Relaxed structures: Mg2VO4

In Mg2VO4, one Mg atom in 8 was replaced by Mn or Sb. All runs used one cell of 28 atoms, in which the atoms and the lattice relaxed.

Mn substituting for Mg in Mg2VO4 (Fd-3m), 1 in 8, spin-polarized, relaxed in PBEsol:
{"group": "P2/m", "cell": {"a": 5.884, "b": 5.91, "c": 8.334, "beta": 90.31}, "sites": [["Mg", "1a", 0, 0, 0], ["Mg", "1f", 0, 0.5, 0.5], ["Mg", "1h", 0.5, 0.5, 0.5], ["Mg", "4o", 0.2508, 0.2502, 0.7495], ["Mn", "1d", 0.5, 0, 0], ["O", "2m", 0.0034, 0, 0.7521], ["O", "2m", 0.4987, 0, 0.2475], ["O", "2n", 0.0026, 0.5, 0.7492], ["O", "2n", 0.4962, 0.5, 0.7489], ["O", "4o", 0.2496, 0.2515, 0.5005], ["O", "4o", 0.2523, 0.2474, 0.9998], ["V", "2m", 0.2483, 0, 0.3768], ["V", "2n", 0.2476, 0.5, 0.1261]]}

Mn substituting for Mg in Mg2VO4 (Fd-3m), 1 in 8, spin-polarized, relaxed in r2SCAN:
{"group": "P2/m", "cell": {"a": 5.957, "b": 5.972, "c": 8.168, "beta": 90.21}, "sites": [["Mg", "1a", 0, 0, 0], ["Mg", "1f", 0, 0.5, 0.5], ["Mg", "1h", 0.5, 0.5, 0.5], ["Mg", "4o", 0.2497, 0.2516, 0.75], ["Mn", "1d", 0.5, 0, 0], ["O", "2m", 0.0071, 0, 0.7458], ["O", "2m", 0.4955, 0, 0.7444], ["O", "2n", 0.0086, 0.5, 0.7519], ["O", "2n", 0.4908, 0.5, 0.7521], ["O", "4o", 0.2486, 0.2426, 0.004], ["O", "4o", 0.2495, 0.2557, 0.4955], ["V", "2m", 0.2482, 0, 0.3773], ["V", "2n", 0.2484, 0.5, 0.1267]]}

Mn substituting for Mg in Mg2VO4 (Fd-3m), 1 in 8, spin-polarized, relaxed in HSE06:
{"group": "P2/m", "cell": {"a": 5.899, "b": 5.919, "c": 8.348, "beta": 90.19}, "sites": [["Mg", "1a", 0, 0, 0], ["Mg", "1f", 0, 0.5, 0.5], ["Mg", "1h", 0.5, 0.5, 0.5], ["Mg", "4o", 0.2489, 0.2502, 0.747], ["Mn", "1d", 0.5, 0, 0], ["O", "2m", 0.002, 0, 0.7485], ["O", "2m", 0.4974, 0, 0.7412], ["O", "2n", 0.0006, 0.5, 0.7459], ["O", "2n", 0.4994, 0.5, 0.2519], ["O", "4o", 0.2443, 0.256, 0.997], ["O", "4o", 0.2491, 0.2534, 0.498], ["V", "2m", 0.2484, 0, 0.3781], ["V", "2n", 0.2476, 0.5, 0.1269]]}

Sb substituting for Mg in Mg2VO4 (Fd-3m), 1 in 8, spin-polarized, relaxed in PBEsol:
{"group": "P2/m", "cell": {"a": 5.992, "b": 5.988, "c": 8.435, "beta": 90.23}, "sites": [["Mg", "1b", 0, 0.5, 0], ["Mg", "1e", 0.5, 0.5, 0], ["Mg", "1g", 0.5, 0, 0.5], ["Mg", "4o", 0.2564, 0.2533, 0.7557], ["O", "2m", 0.004, 0, 0.7648], ["O", "2m", 0.4984, 0, 0.7483], ["O", "2n", 0.0056, 0.5, 0.7505], ["O", "2n", 0.4949, 0.5, 0.7571], ["O", "4o", 0.2521, 0.255, 0.0002], ["O", "4o", 0.2634, 0.258, 0.5027], ["Sb", "1c", 0, 0, 0.5], ["V", "2m", 0.2567, 0, 0.1166], ["V", "2n", 0.2566, 0.5, 0.3647]]}

Sb substituting for Mg in Mg2VO4 (Fd-3m), 1 in 8, spin-polarized, relaxed in r2SCAN:
{"group": "P2/m", "cell": {"a": 6.017, "b": 6.009, "c": 8.379, "beta": 90.03}, "sites": [["Mg", "1b", 0, 0.5, 0], ["Mg", "1e", 0.5, 0.5, 0], ["Mg", "1g", 0.5, 0, 0.5], ["Mg", "4o", 0.2577, 0.2567, 0.7546], ["O", "2m", 0.0042, 0, 0.7612], ["O", "2m", 0.4996, 0, 0.7534], ["O", "2n", 0.0142, 0.5, 0.756], ["O", "2n", 0.4902, 0.5, 0.7598], ["O", "4o", 0.2517, 0.2533, 0.0043], ["O", "4o", 0.2576, 0.2448, 0.5056], ["Sb", "1c", 0, 0, 0.5], ["V", "2m", 0.2545, 0, 0.1159], ["V", "2n", 0.2535, 0.5, 0.3635]]}

Sb substituting for Mg in Mg2VO4 (Fd-3m), 1 in 8, spin-polarized, relaxed in HSE06:
{"group": "P2/m", "cell": {"a": 6.01, "b": 6.006, "c": 8.378, "beta": 90.11}, "sites": [["Mg", "1d", 0.5, 0, 0], ["Mg", "1f", 0, 0.5, 0.5], ["Mg", "1h", 0.5, 0.5, 0.5], ["Mg", "4o", 0.2587, 0.2573, 0.7452], ["O", "2m", 0.0026, 0, 0.7431], ["O", "2m", 0.4982, 0, 0.2541], ["O", "2n", 0.016, 0.5, 0.7419], ["O", "2n", 0.4904, 0.5, 0.7398], ["O", "4o", 0.2513, 0.2505, 0.4943], ["O", "4o", 0.2533, 0.2402, 0.9932], ["Sb", "1a", 0, 0, 0], ["V", "2m", 0.2541, 0, 0.3831], ["V", "2n", 0.2501, 0.5, 0.1369]]}
